Relaxed structures: MgO

In MgO, a fraction x of the Mg atoms was replaced by Zn. Every composition used one cell of 8 atoms with 4 of these sites, and the atoms and the lattice relaxed.

Mg3ZnO4 (Pm-3m), relaxed in PBEsol (Quantum ESPRESSO):
{"group": "Pm-3m", "cell": {"a": 4.23}, "sites": [["Mg", "3c", 0, 0.5, 0.5], ["O", "1b", 0.5, 0.5, 0.5], ["O", "3d", 0, 0, 0.5], ["Zn", "1a", 0, 0, 0]]}

MgZnO2 (P4/mmm), relaxed in PBEsol+D3(BJ) (GPAW):
{"group": "P4/mmm", "cell": {"a": 2.98, "c": 4.206}, "sites": [["Mg", "1d", 0.5, 0.5, 0.5], ["O", "1b", 0, 0, 0.5], ["O", "1c", 0.5, 0.5, 0], ["Zn", "1a", 0, 0, 0]]}

MgZn3O4 (Pm-3m), relaxed in PBEsol (Quantum ESPRESSO):
{"group": "Pm-3m", "cell": {"a": 4.254}, "sites": [["Mg", "1b", 0.5, 0.5, 0.5], ["O", "1a", 0, 0, 0], ["O", "3c", 0, 0.5, 0.5], ["Zn", "3d", 0, 0, 0.5]]}

ZnO (Fm-3m), relaxed in LDA (CP2K):
{"group": "Fm-3m", "cell": {"a": 4.23}, "sites": [["O", "4b", 0, 0, 0.5], ["Zn", "4a", 0, 0, 0]]}
